Relaxed structures: HfGaF5

In HfGaF5, one Hf atom in 4 was replaced by Ti, Nb or Ta. All runs used one cell of 28 atoms, in which the atoms and the lattice relaxed.

HfGaF5 (C2/c), relaxed in PBEsol:
{"group": "C2/c", "cell": {"a": 9.403, "b": 7.573, "c": 8.027, "beta": 111.22}, "sites": [["F", "4e", 0, 0.0676, 0.75], ["F", "8f", 0.0314, 0.2508, 0.079], ["F", "8f", 0.2217, 0.0373, 0.5859], ["Ga", "4e", 0, 0.4812, 0.25], ["Hf", "4a", 0, 0, 0]]}

HfGaF5 (C2/c), relaxed in HSE06:
{"group": "C2/c", "cell": {"a": 9.543, "b": 7.878, "c": 8.069, "beta": 110.59}, "sites": [["F", "4e", 0, 0.0638, 0.75], ["F", "8f", 0.0297, 0.2413, 0.0781], ["F", "8f", 0.2176, 0.035, 0.5829], ["Ga", "4e", 0, 0.4666, 0.25], ["Hf", "4a", 0, 0, 0]]}

Ti substituting for Hf in HfGaF5 (C2/c), 1 in 4, relaxed in PBEsol:
{"group": "P-1", "cell": {"a": 7.527, "b": 8.429, "c": 9.368, "alpha": 101.93, "beta": 90.99, "gamma": 115.78}, "sites": [["F", "2i", 0.0467, 0.5838, 0.7617], ["F", "2i", 0.0822, 0.082, 0.8366], ["F", "2i", 0.187, 0.2388, 0.1247], ["F", "2i", 0.1949, 0.9211, 0.9994], ["F", "2i", 0.234, 0.4065, 0.4324], ["F", "2i", 0.2565, 0.5849, 0.0733], ["F", "2i", 0.2865, 0.0798, 0.5078], ["F", "2i", 0.3063, 0.7453, 0.3757], ["F", "2i", 0.4244, 0.9148, 0.6801], ["F", "2i", 0.4653, 0.4362, 0.7357], ["Ga", "2i", 0.1447, 0.2559, 0.624], ["Ga", "2i", 0.3606, 0.7622, 0.8849], ["Hf", "1f", 0.5, 0, 0.5], ["Hf", "2i", 0.2438, 0.4895, 0.2487], ["Ti", "1a", 0, 0, 0]]}

Ti substituting for Hf in HfGaF5 (C2/c), 1 in 4, relaxed in HSE06:
{"group": "P-1", "cell": {"a": 7.922, "b": 8.476, "c": 9.491, "alpha": 101.61, "beta": 94.79, "gamma": 114.55}, "sites": [["F", "2i", 0.0307, 0.5805, 0.7702], ["F", "2i", 0.0766, 0.0676, 0.8388], ["F", "2i", 0.1774, 0.9117, 0.0123], ["F", "2i", 0.185, 0.2388, 0.1243], ["F", "2i", 0.2456, 0.4145, 0.4304], ["F", "2i", 0.2476, 0.578, 0.069], ["F", "2i", 0.3064, 0.0931, 0.4947], ["F", "2i", 0.3086, 0.7477, 0.3697], ["F", "2i", 0.4221, 0.9223, 0.6747], ["F", "2i", 0.4789, 0.4362, 0.7313], ["Ga", "2i", 0.1682, 0.2568, 0.6087], ["Ga", "2i", 0.3358, 0.761, 0.8965], ["Hf", "1f", 0.5, 0, 0.5], ["Hf", "2i", 0.2449, 0.4909, 0.2462], ["Ti", "1a", 0, 0, 0]]}

Nb substituting for Hf in HfGaF5 (C2/c), 1 in 4, spin-polarized, relaxed in PBEsol:
{"group": "P-1", "cell": {"a": 7.555, "b": 8.27, "c": 9.548, "alpha": 98.89, "beta": 94.98, "gamma": 115.14}, "sites": [["F", "2i", 0.0308, 0.559, 0.7754], ["F", "2i", 0.0384, 0.1074, 0.8387], ["F", "2i", 0.1921, 0.2528, 0.1322], ["F", "2i", 0.2192, 0.9289, 0.9684], ["F", "2i", 0.2421, 0.4284, 0.4288], ["F", "2i", 0.2779, 0.6003, 0.0638], ["F", "2i", 0.3087, 0.7656, 0.3525], ["F", "2i", 0.3359, 0.9169, 0.6475], ["F", "2i", 0.3437, 0.1312, 0.4487], ["F", "2i", 0.452, 0.4104, 0.7165], ["Ga", "2i", 0.1524, 0.2308, 0.5691], ["Ga", "2i", 0.3505, 0.7613, 0.8613], ["Hf", "1f", 0.5, 0, 0.5], ["Hf", "2i", 0.2569, 0.5091, 0.2411], ["Nb", "1a", 0, 0, 0]]}

Nb substituting for Hf in HfGaF5 (C2/c), 1 in 4, spin-polarized, relaxed in r2SCAN:
{"group": "P-1", "cell": {"a": 7.553, "b": 8.129, "c": 9.392, "alpha": 97.91, "beta": 98.78, "gamma": 112.64}, "sites": [["F", "2i", 0.0113, 0.1159, 0.8397], ["F", "2i", 0.0393, 0.573, 0.7582], ["F", "2i", 0.1909, 0.2518, 0.1407], ["F", "2i", 0.2139, 0.9248, 0.9524], ["F", "2i", 0.2244, 0.5898, 0.0578], ["F", "2i", 0.2746, 0.4545, 0.4456], ["F", "2i", 0.2955, 0.7699, 0.3501], ["F", "2i", 0.3477, 0.1446, 0.4478], ["F", "2i", 0.3506, 0.9305, 0.6527], ["F", "2i", 0.4634, 0.4032, 0.7258], ["Ga", "2i", 0.1641, 0.2455, 0.5682], ["Ga", "2i", 0.3497, 0.7565, 0.8665], ["Hf", "1f", 0.5, 0, 0.5], ["Hf", "2i", 0.246, 0.5102, 0.2436], ["Nb", "1a", 0, 0, 0]]}

Nb substituting for Hf in HfGaF5 (C2/c), 1 in 4, spin-polarized, relaxed in HSE06:
{"group": "P-1", "cell": {"a": 7.992, "b": 8.373, "c": 9.822, "alpha": 99.65, "beta": 97.58, "gamma": 113.53}, "sites": [["F", "2i", 0.0213, 0.5654, 0.7741], ["F", "2i", 0.0227, 0.0945, 0.84], ["F", "2i", 0.1887, 0.2522, 0.1283], ["F", "2i", 0.2052, 0.9259, 0.9697], ["F", "2i", 0.2484, 0.4194, 0.4241], ["F", "2i", 0.2571, 0.5968, 0.0752], ["F", "2i", 0.3097, 0.7569, 0.3647], ["F", "2i", 0.3256, 0.1137, 0.4691], ["F", "2i", 0.3908, 0.9233, 0.6586], ["F", "2i", 0.4754, 0.4253, 0.7175], ["Ga", "2i", 0.1739, 0.252, 0.5793], ["Ga", "2i", 0.3311, 0.7538, 0.8789], ["Hf", "1f", 0.5, 0, 0.5], ["Hf", "2i", 0.2506, 0.5038, 0.2449], ["Nb", "1a", 0, 0, 0]]}

Ta substituting for Hf in HfGaF5 (C2/c), 1 in 4, spin-polarized, relaxed in PBEsol:
{"group": "P-1", "cell": {"a": 7.481, "b": 8.313, "c": 9.534, "alpha": 98.58, "beta": 95.28, "gamma": 115.37}, "sites": [["F", "2i", 0.0377, 0.5491, 0.7676], ["F", "2i", 0.0509, 0.1118, 0.8403], ["F", "2i", 0.1781, 0.2508, 0.1367], ["F", "2i", 0.2063, 0.9113, 0.9657], ["F", "2i", 0.2415, 0.4302, 0.4306], ["F", "2i", 0.2677, 0.591, 0.0603], ["F", "2i", 0.3101, 0.7679, 0.3493], ["F", "2i", 0.3355, 0.9081, 0.6465], ["F", "2i", 0.3375, 0.1275, 0.4519], ["F", "2i", 0.4546, 0.4109, 0.7185], ["Ga", "2i", 0.1482, 0.233, 0.5724], ["Ga", "2i", 0.3544, 0.7568, 0.8625], ["Hf", "1f", 0.5, 0, 0.5], ["Hf", "2i", 0.2509, 0.5094, 0.2423], ["Ta", "1a", 0, 0, 0]]}

Ta substituting for Hf in HfGaF5 (C2/c), 1 in 4, spin-polarized, relaxed in r2SCAN:
{"group": "P-1", "cell": {"a": 7.459, "b": 8.182, "c": 9.386, "alpha": 97.95, "beta": 98.26, "gamma": 113.35}, "sites": [["F", "2i", 0.041, 0.1211, 0.8428], ["F", "2i", 0.0437, 0.561, 0.7568], ["F", "2i", 0.1806, 0.2478, 0.1475], ["F", "2i", 0.2017, 0.9037, 0.958], ["F", "2i", 0.2285, 0.5778, 0.0533], ["F", "2i", 0.2695, 0.4536, 0.4454], ["F", "2i", 0.2984, 0.7716, 0.3448], ["F", "2i", 0.3406, 0.9227, 0.6482], ["F", "2i", 0.3471, 0.1431, 0.4475], ["F", "2i", 0.4597, 0.4025, 0.7242], ["Ga", "2i", 0.1559, 0.2406, 0.5671], ["Ga", "2i", 0.353, 0.7508, 0.8687], ["Hf", "1f", 0.5, 0, 0.5], ["Hf", "2i", 0.2451, 0.51, 0.2445], ["Ta", "1a", 0, 0, 0]]}

Ta substituting for Hf in HfGaF5 (C2/c), 1 in 4, spin-polarized, relaxed in HSE06:
{"group": "P-1", "cell": {"a": 7.952, "b": 8.413, "c": 9.81, "alpha": 99.47, "beta": 97.79, "gamma": 113.7}, "sites": [["F", "2i", 0.025, 0.5585, 0.7714], ["F", "2i", 0.0291, 0.0944, 0.8388], ["F", "2i", 0.1807, 0.2526, 0.1291], ["F", "2i", 0.1971, 0.9132, 0.9688], ["F", "2i", 0.2459, 0.4188, 0.4237], ["F", "2i", 0.2535, 0.5935, 0.073], ["F", "2i", 0.3091, 0.7578, 0.3635], ["F", "2i", 0.3253, 0.1133, 0.4679], ["F", "2i", 0.3885, 0.9222, 0.6576], ["F", "2i", 0.4768, 0.424, 0.7174], ["Ga", "2i", 0.1718, 0.2493, 0.5789], ["Ga", "2i", 0.3326, 0.7508, 0.8801], ["Hf", "1f", 0.5, 0, 0.5], ["Hf", "2i", 0.2475, 0.5049, 0.2453], ["Ta", "1a", 0, 0, 0]]}
